Crystal record: BiSbTe3 (Pmc21)

The starting structure is that of Sb2Se3 (Pnma), with Se replaced by Te and half of the Sb replaced by Bi in one ordered arrangement.

Structure relaxed by PBE+D3(BJ) in the program VASP. Also run on that structure: the hybrid HSE06@PBE (GPAW).

Computing times, on virtual CPUs of a shared server
Method | k-points | One run
PBE+D3(BJ) (VASP) | 5×2×2 | not given
r2SCAN+rVV10 (VASP) | 5×2×2 | not given
HSE06@PBE (GPAW) | 3×1×1 | 1.8 min on 6 CPUs
One run is the wall time to compute the 20-atom cell from scratch, at fixed geometry with those k-points, plus any analysis of its bands, orbitals and charges, which differs between methods.

The HSE06@PBE k-mesh misses a band edge, which was reached by a step of 0.34 eV along the PBE+D3(BJ) bands. Spin-orbit coupling is left out of the properties listed below, though the crystal holds Bi and Te.

Band gap (eV): PBE+D3(BJ) gives 0.35, HSE06@PBE gives 0.70
Formation energy (eV/atom): PBE+D3(BJ) gives −0.126
Volume per atom (Å³): PBE+D3(BJ) gives 32.47

In PBE+D3(BJ) the gap is nearly direct; the valence edge is mainly Te p; the conduction edge is mainly Bi p and Sb p. The machine-learned potential PET-OMAD-S+D3(BJ) disagrees on the volume per atom, giving 30.05 Å³.

A sample of this composition has been made, with a cell that fits R-3m (Kumar et al., 2025).

At 0 K, the machine-learned potential PET-OMAD-S+D3(BJ) finds no imaginary vibration in a supercell of 80 atoms.

The crystal is orthorhombic (Pmc21). Its primitive cell in extended XYZ format, in Å:
20
Lattice="-4.2755 0 0 0 -12.1273 0 0 0 12.5241" pbc="T T T"
Sb 0 -3.573 1.866
Sb 0 -8.554 8.128
Sb -2.138 -7.023 0.161
Sb -2.138 -5.104 6.423
Te -2.138 -1.399 0.792
Te 0 -4.746 11.779
Te 0 -7.381 5.517
Te -2.138 -10.728 7.054
Te 0 -0.539 9.737
Te -2.138 -5.475 2.722
Te -2.138 -6.652 8.984
Te 0 -11.588 3.475
Te -2.138 -2.475 4.626
Te 0 -3.711 7.908
Te 0 -8.416 1.646
Te -2.138 -9.652 10.888
Bi -2.138 -2.528 10.595
Bi -2.138 -9.599 4.333
Bi 0 -11.125 12.434
Bi 0 -1.003 6.172